Relaxed structures: Ba2BiInS5

In Ba2BiInS5, every Ba atom was replaced by Ca or Pb. Each began in the structure of Ba2BiInS5, and the atoms and the lattice relaxed within its symmetry.

Ca2BiInS5 (Cmc21), relaxed in PBEsol (GPAW):
{"group": "Cmc2_1", "cell": {"a": 3.935, "b": 17.148, "c": 12.092}, "sites": [["Bi", "4a", 0, 0.2168, 0.3354], ["Ca", "4a", 0, 0.1085, 0.993], ["Ca", "4a", 0, 0.1291, 0.6236], ["In", "4a", 0, 0.4527, 0.7598], ["S", "4a", 0, 0.0463, 0.3818], ["S", "4a", 0, 0.2786, 0.9944], ["S", "4a", 0, 0.3168, 0.6699], ["S", "4a", 0, 0.3696, 0.3128], ["S", "4a", 0, 0.4909, 0.0784]]}

Ca2BiInS5 (Cmc21), relaxed in r2SCAN (VASP):
{"group": "Cmc2_1", "cell": {"a": 3.975, "b": 17.403, "c": 12.308}, "sites": [["Bi", "4a", 0, 0.2165, 0.3374], ["Ca", "4a", 0, 0.1082, 0.9915], ["Ca", "4a", 0, 0.1293, 0.624], ["In", "4a", 0, 0.4514, 0.7577], ["S", "4a", 0, 0.0436, 0.3756], ["S", "4a", 0, 0.2794, 0.9939], ["S", "4a", 0, 0.3171, 0.6741], ["S", "4a", 0, 0.3662, 0.3141], ["S", "4a", 0, 0.4907, 0.0809]]}

Pb2BiInS5 (Cmc21), relaxed in PBEsol (GPAW):
{"group": "Cmc2_1", "cell": {"a": 3.998, "b": 17.501, "c": 12.314}, "sites": [["Bi", "4a", 0, 0.2141, 0.3344], ["In", "4a", 0, 0.4527, 0.7558], ["Pb", "4a", 0, 0.1149, 0.9918], ["Pb", "4a", 0, 0.1284, 0.6252], ["S", "4a", 0, 0.0455, 0.3742], ["S", "4a", 0, 0.2827, 0.989], ["S", "4a", 0, 0.3184, 0.675], ["S", "4a", 0, 0.3666, 0.3226], ["S", "4a", 0, 0.4847, 0.0813]]}

Pb2BiInS5 (Cmc21), relaxed in r2SCAN (VASP):
{"group": "Cmc2_1", "cell": {"a": 4.036, "b": 17.863, "c": 12.69}, "sites": [["Bi", "4a", 0, 0.2107, 0.3364], ["In", "4a", 0, 0.4521, 0.7522], ["Pb", "4a", 0, 0.1212, 0.9865], ["Pb", "4a", 0, 0.1269, 0.6254], ["S", "4a", 0, 0.0414, 0.366], ["S", "4a", 0, 0.2848, 0.9881], ["S", "4a", 0, 0.3192, 0.6814], ["S", "4a", 0, 0.3602, 0.3274], ["S", "4a", 0, 0.4821, 0.0858]]}

Pb2BiInS5 (Cmc21), held on the lattice of Ba2BiInS5, relaxed in HSE06 (VASP):
{"group": "Cmc2_1", "cell": {"a": 4.164, "b": 18.46, "c": 12.89}, "sites": [["Bi", "4a", 0, 0.2027, 0.3348], ["In", "4a", 0, 0.4518, 0.749], ["Pb", "4a", 0, 0.1243, 0.6318], ["Pb", "4a", 0, 0.1421, 0.9827], ["S", "4a", 0, 0.0408, 0.3566], ["S", "4a", 0, 0.2923, 0.9827], ["S", "4a", 0, 0.3222, 0.6849], ["S", "4a", 0, 0.348, 0.3325], ["S", "4a", 0, 0.4738, 0.0943]]}

Pb2BiInS5 (Cmc21), held on the lattice of Ba2BiInS5, relaxed in PBEsol (GPAW):
{"group": "Cmc2_1", "cell": {"a": 4.152, "b": 18.217, "c": 12.678}, "sites": [["Bi", "4a", 0, 0.2056, 0.334], ["In", "4a", 0, 0.452, 0.7513], ["Pb", "4a", 0, 0.1251, 0.6296], ["Pb", "4a", 0, 0.1356, 0.9853], ["S", "4a", 0, 0.0429, 0.3632], ["S", "4a", 0, 0.2898, 0.9845], ["S", "4a", 0, 0.3212, 0.6803], ["S", "4a", 0, 0.354, 0.3306], ["S", "4a", 0, 0.4759, 0.0903]]}

Pb2BiInS5 (Cmc21), held on the lattice of Ba2BiInS5, relaxed in r2SCAN (VASP):
{"group": "Cmc2_1", "cell": {"a": 4.186, "b": 18.468, "c": 12.902}, "sites": [["Bi", "4a", 0, 0.2047, 0.3351], ["In", "4a", 0, 0.4511, 0.75], ["Pb", "4a", 0, 0.1231, 0.6292], ["Pb", "4a", 0, 0.1386, 0.9832], ["S", "4a", 0, 0.0414, 0.3581], ["S", "4a", 0, 0.2905, 0.9838], ["S", "4a", 0, 0.3213, 0.6846], ["S", "4a", 0, 0.3508, 0.3323], ["S", "4a", 0, 0.4761, 0.0928]]}
